Relaxed structures: Pb2FeNbO6

In Pb2FeNbO6, every Nb atom was replaced by Ta or Bi. Each began in the structure of Pb2FeNbO6, and the atoms and the lattice relaxed within its symmetry.

Pb2FeNbO6 (P4/mmm), spin-polarized, unstable to distortion according to a learned potential, relaxed in RPBE (VASP) (doubtful):
{"group": "P4/mmm", "cell": {"a": 4.035, "c": 8.291}, "sites": [["Fe", "1b", 0, 0, 0.5], ["Nb", "1a", 0, 0, 0], ["O", "2e", 0, 0.5, 0.5], ["O", "2f", 0, 0.5, 0], ["O", "2g", 0, 0, 0.2439], ["Pb", "2h", 0.5, 0.5, 0.2841]]}

Pb2FeNbO6 (P4/mmm), spin-polarized, unstable to distortion according to a learned potential, relaxed in PBE (SIESTA) (doubtful):
{"group": "P4/mmm", "cell": {"a": 4.004, "c": 8.228}, "sites": [["Fe", "1b", 0, 0, 0.5], ["Nb", "1a", 0, 0, 0], ["O", "2e", 0, 0.5, 0.5], ["O", "2f", 0, 0.5, 0], ["O", "2g", 0, 0, 0.2423], ["Pb", "2h", 0.5, 0.5, 0.2796]]}

Pb2FeTaO6 (P4/mmm), spin-polarized, unstable to distortion according to a learned potential, relaxed in RPBE (VASP):
{"group": "P4/mmm", "cell": {"a": 4.012, "c": 8.326}, "sites": [["Fe", "1b", 0, 0, 0.5], ["O", "2e", 0, 0.5, 0.5], ["O", "2f", 0, 0.5, 0], ["O", "2g", 0, 0, 0.2412], ["Pb", "2h", 0.5, 0.5, 0.2837], ["Ta", "1a", 0, 0, 0]]}

Pb2FeTaO6 (P4/mmm), spin-polarized, unstable to distortion according to a learned potential, relaxed in PBE (SIESTA):
{"group": "P4/mmm", "cell": {"a": 3.996, "c": 8.255}, "sites": [["Fe", "1b", 0, 0, 0.5], ["O", "2e", 0, 0.5, 0.5], ["O", "2f", 0, 0.5, 0], ["O", "2g", 0, 0, 0.2415], ["Pb", "2h", 0.5, 0.5, 0.2805], ["Ta", "1a", 0, 0, 0]]}

Pb2FeBiO6 (P4/mmm), spin-polarized, unstable to distortion according to a learned potential, relaxed in RPBE (VASP):
{"group": "P4/mmm", "cell": {"a": 4.222, "c": 8.229}, "sites": [["Bi", "1a", 0, 0, 0], ["Fe", "1b", 0, 0, 0.5], ["O", "2e", 0, 0.5, 0.5], ["O", "2f", 0, 0.5, 0], ["O", "2g", 0, 0, 0.2766], ["Pb", "2h", 0.5, 0.5, 0.2916]]}

Pb2FeBiO6 (P4/mmm), spin-polarized, unstable to distortion according to a learned potential, relaxed in PBE (SIESTA):
{"group": "P4/mmm", "cell": {"a": 4.225, "c": 8.212}, "sites": [["Bi", "1a", 0, 0, 0], ["Fe", "1b", 0, 0, 0.5], ["O", "2e", 0, 0.5, 0.5], ["O", "2f", 0, 0.5, 0], ["O", "2g", 0, 0, 0.2796], ["Pb", "2h", 0.5, 0.5, 0.2879]]}

Pb2FeBiO6 (P4/mmm), held on the lattice of Pb2FeNbO6, spin-polarized, relaxed in PBEsol (GPAW) (doubtful):
{"group": "P4/mmm", "cell": {"a": 3.949, "c": 7.958}, "sites": [["Bi", "1a", 0, 0, 0], ["Fe", "1b", 0, 0, 0.5], ["O", "2e", 0, 0.5, 0.5], ["O", "2f", 0, 0.5, 0], ["O", "2g", 0, 0, 0.2674], ["Pb", "2h", 0.5, 0.5, 0.2865]]}

Pb2FeBiO6 (P4/mmm), held on the lattice of Pb2FeNbO6, spin-polarized, relaxed in RPBE (VASP):
{"group": "P4/mmm", "cell": {"a": 4.035, "c": 8.292}, "sites": [["Bi", "1a", 0, 0, 0], ["Fe", "1b", 0, 0, 0.5], ["O", "2e", 0, 0.5, 0.5], ["O", "2f", 0, 0.5, 0], ["O", "2g", 0, 0, 0.2703], ["Pb", "2h", 0.5, 0.5, 0.2895]]}

Pb2FeBiO6 (P4/mmm), held on the lattice of Pb2FeNbO6, spin-polarized, relaxed in PBE (SIESTA):
{"group": "P4/mmm", "cell": {"a": 4.004, "c": 8.228}, "sites": [["Bi", "1a", 0, 0, 0], ["Fe", "1b", 0, 0, 0.5], ["O", "2e", 0, 0.5, 0.5], ["O", "2f", 0, 0.5, 0], ["O", "2g", 0, 0, 0.2727], ["Pb", "2h", 0.5, 0.5, 0.2857]]}
